Crystal record: Rb3MgNi2F9 (P63/mmc)

The starting structure is that of RbMgF3 (P63/mmc), with the Mg on one of its sites replaced by Ni.

VASP relaxed the atoms and the lattice in PBE+U, with PBE PAW potentials (F, Mg, Ni_pv, Rb_sv), a 520 eV cutoff, Gaussian smearing of 0.05 eV, U = 6.2 eV on Ni d and 5×5×2 k-points along the computed cell's own vectors. r2SCAN was run once at that geometry, with no U, from the same starting spins. The spins are collinear and spin–orbit coupling is left out, so no moment has an orbital part. An atom's moment is the part within a sphere round it, so the atoms' moments needn't add up to the cell's. In a test, such moments on V to Ni lay typically 0.2 to 0.4 μB from measured ordered moments. In a test, a search of spin orders like the one below ended with antiparallel spins for three in four known antiferromagnets, and with parallel ones for seven in eight ferromagnets.

Computing times, on virtual CPUs of a shared Intel Xeon server
Method | k-points | Work | Runs | Total CPU time
PBE+U (VASP) | 5×5×2 | 1 cell of 30 atoms, relaxed | 4 | 3.1 h
r2SCAN (VASP) | 5×5×2 | 1 cell of 30 atoms, fixed geometry | 1 | 2.1 h
A total includes any relaxation, mostly from another method's geometry, and further runs for band edges, spin states, other properties or references, whose cells and meshes can differ.

The PBE+U formation energy is against the pure elements, each relaxed by the same method but with no U on Ni. It includes the fitted corrections of Wang et al. (2021) that the Materials Project uses: −0.462 eV for each F and −2.541 eV for each Ni. In a test on known compounds, such values lay typically 0.05 eV per atom from measured enthalpies, and over 0.18 in one case of ten. It doesn't show whether the crystal is stable against other compounds.

Net spin moment of the 30-atom cell: PBE+U gives 8.00 μB, r2SCAN gives 8.00 μB
Formation energy: PBE+U gives −2.944 eV/atom
Volume: PBE+U gives 14.63 Å³ per atom

In PBE+U the state given has parallel spins, and a gap at the computed k-points. Its spins started with sizes of 3 μB on Ni. The crystal was first relaxed from a start with parallel spins, and two other patterns of signs were then tried at that geometry. The first state is the one given. The nearest other had antiparallel spins that cancel, and lay within 1 meV per atom of Ni of it, above or below. So small a difference leaves the true order open. The relaxation kept the symmetry of the atoms and their starting spins. Any distortions of under 0.02 Å were then averaged out.

The crystal is hexagonal (P63/mmc). Its 30-atom cell in fractional coordinates:
a, b, c = 5.916, 5.916, 14.485 Å; α, β, γ = 90°, 90°, 120°
F 0.0363 0.5181 0.75
F 0.5181 0.0363 0.25
F 0.5181 0.4819 0.25
F 0.4819 0.5181 0.75
F 0.4819 0.9637 0.75
F 0.9637 0.4819 0.25
F 0.6704 0.8352 0.5793
F 0.8352 0.6704 0.0793
F 0.8352 0.1648 0.0793
F 0.1648 0.8352 0.5793
F 0.1648 0.3296 0.5793
F 0.3296 0.1648 0.4207
F 0.8352 0.6704 0.4207
F 0.3296 0.1648 0.0793
F 0.8352 0.1648 0.4207
F 0.1648 0.8352 0.9207
F 0.6704 0.8352 0.9207
F 0.1648 0.3296 0.9207
Mg 0 0 0.5
Mg 0 0 0
Ni 0.6667 0.3333 0.3457
Ni 0.3333 0.6667 0.8457
Ni 0.3333 0.6667 0.6543
Ni 0.6667 0.3333 0.1543
Rb 0 0 0.75
Rb 0 0 0.25
Rb 0.6667 0.3333 0.5954
Rb 0.3333 0.6667 0.0954
Rb 0.3333 0.6667 0.4046
Rb 0.6667 0.3333 0.9046

Spin moments in μB, in the same order of atoms:
PBE+U: 0.05 0.05 0.05 0.05 0.05 0.05 0.02 0.02 0.02 0.02 0.02 0.02 0.02 0.02 0.02 0.02 0.02 0.02 0.01 0.01 1.84 1.84 1.84 1.84 0.00 0.00 0.00 0.00 0.00 0.00
r2SCAN: 0.08 0.08 0.08 0.08 0.08 0.08 0.03 0.03 0.03 0.03 0.03 0.03 0.03 0.03 0.03 0.03 0.03 0.03 0.01 0.01 1.76 1.76 1.76 1.76 0.00 0.00 0.00 0.00 0.00 0.00